Relaxed structures: Cu2ClBr

Films of Cu2ClBr with (010) faces were cut to different thicknesses. Each has the bulk's composition, and bare surfaces. Indices refer to the conventional cell of the ordered crystal (Pmc21). On the hexagonal axes of the simpler crystal in which Cl and Br aren't told apart, (010) is of the type {10-10}. The in-plane lattice was held at the bulk's, and all atoms relaxed.

The (010) surface of Cu2ClBr (Pmc21), 6.6 Å film, relaxed in PBEsol (VASP):
8
Lattice="6.3474 0 0 0 3.8354 0 0 0 17.3854" pbc="T T F"
Cl 0.078 1.918 6.443
Cu 1.062 0 7.164
Br 3.422 0 7.292
Cu 0.198 1.918 8.667
Cu 3.372 1.918 8.718
Br 0.248 0 10.093
Cu 4.236 0 10.222
Cl 3.252 1.918 10.942

The (010) surface of Cu2ClBr (Pmc21), 13.2 Å film, relaxed in PBEsol (VASP):
16
Lattice="6.3474 0 0 0 3.8354 0 0 0 24.0004" pbc="T T F"
Br 3.14 0 6.305
Cu 1.107 0 7.543
Cl 6.132 1.918 7.524
Cu 2.99 1.918 7.715
Cu 1.085 1.918 9.356
Cl 3.335 1.918 9.959
Br 0.236 0 10.792
Cu 4.19 0 10.915
Cu 1.017 0 13.086
Br 3.41 0 13.209
Cl 0.161 1.918 14.041
Cu 4.259 1.918 14.644
Cu 6.164 1.918 16.285
Cu 4.281 0 16.458
Cl 2.958 1.918 16.476
Br 6.314 0 17.695

The (010) surface of Cu2ClBr (Pmc21), 19.8 Å film, relaxed in PBEsol (VASP):
24
Lattice="6.3474 0 0 0 3.8354 0 0 0 30.6155" pbc="T T F"
Br 3.029 0 6.286
Cu 1.008 0 7.548
Cl 6.032 1.918 7.54
Cu 2.88 1.918 7.696
Cu 0.996 1.918 9.366
Cl 3.252 1.918 9.933
Br 0.161 0 10.817
Cu 4.117 0 10.867
Cu 0.92 0 13.117
Br 3.336 0 13.17
Cl 0.171 1.918 14.164
Cu 4.249 1.918 14.35
Cu 1.075 1.918 16.265
Cl 3.345 1.918 16.452
Br 0.163 0 17.445
Cu 4.093 0 17.499
Cu 0.943 0 19.749
Br 3.334 0 19.799
Cl 0.079 1.918 20.682
Cu 4.17 1.918 21.25
Cu 6.053 1.918 22.92
Cu 4.181 0 23.067
Cl 2.858 1.918 23.075
Br 6.203 0 24.33
